Relaxed structures: CaAl2PbSi

Films of CaAl2PbSi with (11-20) faces were cut to different thicknesses. Each has the bulk's composition, and bare surfaces. Indices refer to the conventional cell of the ordered crystal (P3m1). The in-plane lattice was held at the bulk's, and all atoms relaxed.

The (11-20) surface of CaAl2PbSi (P3m1), 4.3 Å film, relaxed in PBE (GPAW):
10
Lattice="7.4865 0 0 0 7.5245 0 0 0 15.1719" pbc="T T F"
Pb 1.966 3.783 5.833
Si 5.448 6.305 6.535
Al 4.673 3.937 6.734
Ca 7.423 1.125 6.937
Al 2.95 6.169 6.994
Al 2.95 2.407 8.178
Ca 7.423 4.887 8.234
Al 4.673 0.175 8.438
Si 5.448 2.542 8.637
Pb 1.966 0.021 9.338

The (11-20) surface of CaAl2PbSi (P3m1), 6.5 Å film, relaxed in PBE (GPAW):
15
Lattice="7.4865 0 0 0 7.5245 0 0 0 17.3437" pbc="T T F"
Pb 2.057 3.621 5.919
Si 5.494 6.263 6.454
Ca 7.17 1.211 6.559
Al 3.032 6.154 6.66
Al 4.742 3.906 6.775
Pb 1.864 0.249 8.672
Si 5.429 2.38 8.672
Al 2.824 2.948 8.672
Ca 7.386 4.995 8.672
Al 4.886 7.314 8.672
Al 4.742 3.906 10.568
Al 3.032 6.154 10.684
Ca 7.17 1.211 10.785
Si 5.494 6.263 10.89
Pb 2.057 3.621 11.424

The (11-20) surface of CaAl2PbSi (P3m1), 8.7 Å film, relaxed in PBE (GPAW):
20
Lattice="7.4865 0 0 0 7.5245 0 0 0 19.5156" pbc="T T F"
Pb 2.089 3.603 5.845
Si 5.436 6.318 6.536
Ca 7.255 1.236 6.67
Al 2.999 6.093 6.689
Al 4.734 3.907 6.757
Al 2.923 2.645 8.493
Ca 7.333 5.012 8.51
Pb 1.847 0.081 8.717
Si 5.512 2.479 8.715
Al 4.789 7.503 8.703
Al 4.789 3.741 10.813
Pb 1.847 3.843 10.798
Si 5.512 6.241 10.801
Ca 7.333 1.25 11.006
Al 2.923 6.407 11.023
Al 4.734 0.145 12.759
Al 2.999 2.331 12.826
Ca 7.255 4.998 12.846
Si 5.436 2.556 12.979
Pb 2.089 7.365 13.671
